Relaxed structures: Ti7C3N4

The amount of Zr in Ti7C3N4 was varied, by putting it in place of one Ti atom (site 6 of 7) in cells of 42 and 14 atoms. In each cell the atoms and the lattice relaxed.

Ti7C3N4 (R3m), relaxed in PBEsol:
{"group": "R3m", "cell": {"a": 2.999, "c": 51.489}, "sites": [["C", "3a", 0, 0, 0.0723], ["C", "3a", 0, 0, 0.3567], ["C", "3a", 0, 0, 0.9281], ["N", "3a", 0, 0, 0.2135], ["N", "3a", 0, 0, 0.5001], ["N", "3a", 0, 0, 0.6425], ["N", "3a", 0, 0, 0.7867], ["Ti", "3a", 0, 0, 0.0001], ["Ti", "3a", 0, 0, 0.1435], ["Ti", "3a", 0, 0, 0.2851], ["Ti", "3a", 0, 0, 0.4288], ["Ti", "3a", 0, 0, 0.5712], ["Ti", "3a", 0, 0, 0.7145], ["Ti", "3a", 0, 0, 0.8567]]}

Zr substituting for Ti (site 6 of 7) in Ti7C3N4 (R3m), 4.76% Zr, relaxed in r2SCAN:
42
Lattice="0.0003 5.2564 0.0001 4.5523 -2.628 0.0001 -1.5184 -0.8766 -17.3762" pbc="T T T"
N 3.034 -1.753 -16.157
N 1.517 0.876 -16.152
N 0 3.504 -16.152
Ti -0.003 0.002 -14.898
Ti 3.035 -0.004 -14.898
Ti 1.52 2.63 -14.898
C 1.478 -0.854 -13.68
C 3.034 1.707 -13.68
C 0.039 1.774 -13.681
Zr 3.035 -1.752 -12.353
Ti 1.517 0.876 -12.435
Ti 0 3.504 -12.435
N 0.046 -0.027 -11.073
N 3.035 0.053 -11.072
N 1.471 2.601 -11.073
Ti 1.484 -0.857 -9.851
Ti 3.035 1.714 -9.851
Ti 0.033 1.771 -9.851
N 3.035 -1.752 -8.657
N 1.517 0.876 -8.655
N 0 3.504 -8.655
Ti 0.014 -0.009 -7.464
Ti 3.034 0.017 -7.464
Ti 1.502 2.619 -7.464
N 1.516 -0.876 -6.243
N 0.001 1.752 -6.243
N 3.035 1.751 -6.243
Ti 3.034 -1.752 -4.973
Ti 1.517 0.876 -4.957
Ti 0 3.504 -4.957
C 0 0 -3.775
C 3.035 0.001 -3.775
C 1.517 2.628 -3.775
Ti 1.518 -0.876 -2.505
Ti -0.001 1.752 -2.506
Ti 3.035 1.753 -2.505
C 3.035 -1.752 -1.235
C 1.517 0.876 -1.234
C 0 3.504 -1.234
Ti 0 0.001 -0.041
Ti 3.036 0 -0.041
Ti 1.517 2.628 -0.041

Zr substituting for Ti (site 6 of 7) in Ti7C3N4 (R3m), 4.76% Zr, relaxed in PBEsol:
42
Lattice="0.0004 5.219 -0.0001 4.52 -2.6091 -0.0001 -1.5061 -0.8696 -17.2458" pbc="T T T"
N 3.014 -1.739 -16.038
N 1.508 0.871 -16.033
N 0.001 3.48 -16.033
Ti -0.003 0.003 -14.793
Ti 3.014 -0.004 -14.793
Ti 1.512 2.612 -14.793
C 1.468 -0.846 -13.58
C 3.014 1.695 -13.58
C 0.04 1.763 -13.581
Zr 3.014 -1.739 -12.264
Ti 1.508 0.871 -12.33
Ti 0.002 3.48 -12.33
N 0.047 -0.026 -10.992
N 3.014 0.054 -10.992
N 1.461 2.583 -10.992
Ti 1.486 -0.857 -9.778
Ti 3.014 1.716 -9.778
Ti 0.022 1.752 -9.778
N 3.014 -1.739 -8.591
N 1.507 0.87 -8.59
N 0.001 3.479 -8.59
Ti 0.007 -0.004 -7.406
Ti 3.014 0.008 -7.406
Ti 1.5 2.606 -7.406
N 1.507 -0.87 -6.192
N 0 1.74 -6.192
N 3.014 1.741 -6.192
Ti 3.013 -1.74 -4.938
Ti 1.506 0.87 -4.931
Ti 0 3.479 -4.931
C 0 0 -3.742
C 3.014 0 -3.742
C 1.507 2.609 -3.742
Ti 1.507 -0.87 -2.487
Ti 0 1.739 -2.487
Ti 3.014 1.74 -2.487
C 3.014 -1.739 -1.23
C 1.506 0.87 -1.229
C 0 3.479 -1.229
Ti 0 0 -0.034
Ti 3.014 0 -0.035
Ti 1.507 2.61 -0.034

Zr substituting for Ti (site 6 of 7) in Ti7C3N4 (R3m), 14.3% Zr, relaxed in r2SCAN:
14
Lattice="1.5308 2.6514 0 -1.5308 2.6514 0 0 -1.7676 17.5129" pbc="T T T"
N 0 1.768 1.168
Ti 0 3.535 2.424
C 0 0 3.616
Zr 0 1.768 5.015
N 0 3.535 6.455
Ti 0 0 7.657
N 0 1.768 8.85
Ti 0 3.535 10.042
N 0 0 11.247
Ti 0 1.768 12.529
C 0 3.535 13.708
Ti 0 0 14.973
C 0 1.768 16.238
Ti 0 3.535 17.425

Zr substituting for Ti (site 6 of 7) in Ti7C3N4 (R3m), 14.3% Zr, relaxed in PBEsol:
14
Lattice="1.52 2.6326 0 -1.52 2.6326 0 0 -1.7551 17.3788" pbc="T T T"
N 0 1.755 1.157
Ti 0 3.51 2.396
C 0 0 3.584
Zr 0 1.755 4.982
N 0 3.51 6.408
Ti 0 0 7.599
N 0 1.755 8.785
Ti 0 3.51 9.968
N 0 0 11.168
Ti 0 1.755 12.424
C 0 3.51 13.608
Ti 0 0 14.857
C 0 1.755 16.108
Ti 0 3.51 17.297
